Relaxed structures: IrSF

Hydrostatic pressure was applied to IrSF. The atoms and the lattice relaxed at each pressure.

IrSF (P3m1), relaxed in PBEsol+D3(BJ)-ATM+SOC (our DFT code):
{"group": "P3m1", "cell": {"a": 3.329, "c": 4.616}, "sites": [["F", "1a", 0, 0, 0.7381], ["Ir", "1b", "1/3", "2/3", 0.9981], ["S", "1c", "2/3", "1/3", 0.2439]]}

IrSF (P3m1), relaxed in optPBE-vdW (VASP):
{"group": "P3m1", "cell": {"a": 3.39, "c": 4.892}, "sites": [["F", "1a", 0, 0, 0.7448], ["Ir", "1b", "1/3", "2/3", 0.9999], ["S", "1c", "2/3", "1/3", 0.2354]]}

IrSF (P3m1), relaxed in vdW-DF-C09 (SIESTA):
{"group": "P3m1", "cell": {"a": 3.346, "c": 4.555}, "sites": [["F", "1a", 0, 0, 0.7307], ["Ir", "1b", "1/3", "2/3", 0.9976], ["S", "1c", "2/3", "1/3", 0.2517]]}

IrSF (P3m1), at 2 GPa, relaxed in HSE06+D3 (VASP):
{"group": "P3m1", "cell": {"a": 3.334, "c": 4.677}, "sites": [["F", "1a", 0, 0, 0.7467], ["Ir", "1b", "1/3", "2/3", 0.9945], ["S", "1c", "2/3", "1/3", 0.2388]]}

IrSF (P3m1), at 2 GPa, relaxed in rVV10 (VASP):
{"group": "P3m1", "cell": {"a": 3.404, "c": 4.577}, "sites": [["F", "1a", 0, 0, 0.731], ["Ir", "1b", "1/3", "2/3", 0.9993], ["S", "1c", "2/3", "1/3", 0.2498]]}

IrSF (P3m1), at 2 GPa, relaxed in r2SCAN+D3(BJ) (our DFT code):
{"group": "P3m1", "cell": {"a": 3.342, "c": 4.567}, "sites": [["F", "1a", 0, 0, 0.7391], ["Ir", "1b", "1/3", "2/3", 0.9969], ["S", "1c", "2/3", "1/3", 0.2441]]}

IrSF (P3m1), at 2 GPa, relaxed in PBEsol+D3(BJ)-ATM+SOC (our DFT code):
{"group": "P3m1", "cell": {"a": 3.323, "c": 4.467}, "sites": [["F", "1a", 0, 0, 0.7313], ["Ir", "1b", "1/3", "2/3", 0.9977], ["S", "1c", "2/3", "1/3", 0.2511]]}

IrSF (P3m1), at 2 GPa, relaxed in optPBE-vdW (VASP):
{"group": "P3m1", "cell": {"a": 3.379, "c": 4.715}, "sites": [["F", "1a", 0, 0, 0.7361], ["Ir", "1b", "1/3", "2/3", 0.9998], ["S", "1c", "2/3", "1/3", 0.2441]]}

IrSF (P3m1), at 2 GPa, relaxed in vdW-DF-C09 (SIESTA):
{"group": "P3m1", "cell": {"a": 3.341, "c": 4.436}, "sites": [["F", "1a", 0, 0, 0.7259], ["Ir", "1b", "1/3", "2/3", 0.997], ["S", "1c", "2/3", "1/3", 0.2573]]}

IrSF (P3m1), at 4 GPa, relaxed in HSE06+D3 (VASP):
{"group": "P3m1", "cell": {"a": 3.327, "c": 4.536}, "sites": [["F", "1a", 0, 0, 0.7402], ["Ir", "1b", "1/3", "2/3", 0.9942], ["S", "1c", "2/3", "1/3", 0.2457]]}

IrSF (P3m1), at 4 GPa, relaxed in rVV10 (VASP):
{"group": "P3m1", "cell": {"a": 3.395, "c": 4.48}, "sites": [["F", "1a", 0, 0, 0.7266], ["Ir", "1b", "1/3", "2/3", 0.9989], ["S", "1c", "2/3", "1/3", 0.2546]]}

IrSF (P3m1), at 4 GPa, relaxed in r2SCAN+D3(BJ) (our DFT code):
{"group": "P3m1", "cell": {"a": 3.336, "c": 4.454}, "sites": [["F", "1a", 0, 0, 0.7342], ["Ir", "1b", "1/3", "2/3", 0.9965], ["S", "1c", "2/3", "1/3", 0.2494]]}

IrSF (P3m1), at 4 GPa, relaxed in PBEsol+D3(BJ)-ATM+SOC (our DFT code):
{"group": "P3m1", "cell": {"a": 3.318, "c": 4.361}, "sites": [["F", "1a", 0, 0, 0.7268], ["Ir", "1b", "1/3", "2/3", 0.9971], ["S", "1c", "2/3", "1/3", 0.2562]]}

IrSF (P3m1), at 4 GPa, relaxed in optPBE-vdW (VASP):
{"group": "P3m1", "cell": {"a": 3.369, "c": 4.594}, "sites": [["F", "1a", 0, 0, 0.7304], ["Ir", "1b", "1/3", "2/3", 0.9996], ["S", "1c", "2/3", "1/3", 0.2501]]}

IrSF (P3m1), at 4 GPa, relaxed in vdW-DF-C09 (SIESTA):
{"group": "P3m1", "cell": {"a": 3.336, "c": 4.343}, "sites": [["F", "1a", 0, 0, 0.7221], ["Ir", "1b", "1/3", "2/3", 0.9964], ["S", "1c", "2/3", "1/3", 0.2615]]}

IrSF (P3m1), at 6 GPa, relaxed in HSE06+D3 (VASP):
{"group": "P3m1", "cell": {"a": 3.321, "c": 4.432}, "sites": [["F", "1a", 0, 0, 0.7354], ["Ir", "1b", "1/3", "2/3", 0.9939], ["S", "1c", "2/3", "1/3", 0.2508]]}

IrSF (P3m1), at 6 GPa, relaxed in rVV10 (VASP):
{"group": "P3m1", "cell": {"a": 3.387, "c": 4.402}, "sites": [["F", "1a", 0, 0, 0.7232], ["Ir", "1b", "1/3", "2/3", 0.9986], ["S", "1c", "2/3", "1/3", 0.2583]]}

IrSF (P3m1), at 6 GPa, relaxed in r2SCAN+D3(BJ) (our DFT code):
{"group": "P3m1", "cell": {"a": 3.33, "c": 4.367}, "sites": [["F", "1a", 0, 0, 0.7305], ["Ir", "1b", "1/3", "2/3", 0.9961], ["S", "1c", "2/3", "1/3", 0.2535]]}

IrSF (P3m1), at 6 GPa, relaxed in PBEsol+D3(BJ)-ATM+SOC (our DFT code):
{"group": "P3m1", "cell": {"a": 3.313, "c": 4.274}, "sites": [["F", "1a", 0, 0, 0.7234], ["Ir", "1b", "1/3", "2/3", 0.9965], ["S", "1c", "2/3", "1/3", 0.2602]]}

IrSF (P3m1), at 6 GPa, relaxed in optPBE-vdW (VASP):
{"group": "P3m1", "cell": {"a": 3.361, "c": 4.499}, "sites": [["F", "1a", 0, 0, 0.7261], ["Ir", "1b", "1/3", "2/3", 0.9993], ["S", "1c", "2/3", "1/3", 0.2547]]}

IrSF (P3m1), at 6 GPa, relaxed in vdW-DF-C09 (SIESTA):
{"group": "P3m1", "cell": {"a": 3.332, "c": 4.264}, "sites": [["F", "1a", 0, 0, 0.7193], ["Ir", "1b", "1/3", "2/3", 0.9958], ["S", "1c", "2/3", "1/3", 0.265]]}
